Computed properties of BaIn2 (P4/nmm)

The starting structure is that of CaSb2 (P2_1/m), with Ca replaced by Ba and Sb replaced by In.

Method
Our DFT code relaxed the cell in PBEsol, with our DFT code's soft PAW datasets, plane waves to 420 eV, Gaussian smearing of 0.02 eV. A copy was also relaxed with the machine-learned potential PET-OMAD-S, r2SCAN (our DFT code) and PBE+D3 (Quantum ESPRESSO).

Computing times, on virtual CPUs of a shared Intel Xeon (Granite Rapids) server
Method | k-points | One run
PBEsol (our DFT code) | 5×5×3 | 9.8 s on 1 CPU
PBE+D3 (Quantum ESPRESSO) | 5×5×3 | not given
r2SCAN (our DFT code) | 5×5×3 | 12 s on 1 CPU
HSE06 (PySCF) | 3×3×2 | not given
PET-OMAD-S | n/a | under 1 s on 1 CPU
One run is the wall time to compute the 6-atom cell from scratch, at fixed geometry with those k-points, plus any analysis of its bands, orbitals and charges, which differs between methods.

Properties
Formation energy (eV/atom): PBEsol gives −0.495, PET-OMAD-S gives −0.466, r2SCAN gives −0.602, PBE+D3 gives −0.496
Volume per atom (Å³): PBEsol gives 33.19, PET-OMAD-S gives 33.17, r2SCAN gives 34.51, PBE+D3 gives 34.10
Bulk modulus (GPa): PBEsol gives 28, PET-OMAD-S gives 27, r2SCAN gives 31, PBE+D3 gives 29
Highest TO phonon at Γ (cm⁻¹): PBEsol gives 129, PET-OMAD-S gives 125, r2SCAN gives 131, PBE+D3 gives 125

It has no band gap in PBEsol. Local-orbital RPBE in the program SIESTA disagrees on the volume per atom, giving 37.00 Å³.

Stability
At 0 K, PBEsol finds no imaginary vibration at the zone centre.

Structure
{"space_group": "P4/nmm (No. 129, origin choice 1)", "abc_angstrom": [4.954, 4.954, 8.113], "angles": [90, 90, 90], "sites": [["In", "2a", 0, 0, 0], ["In", "2c", 0, 0.5, 0.2219], ["Ba", "2c", 0.5, 0, 0.3168]]}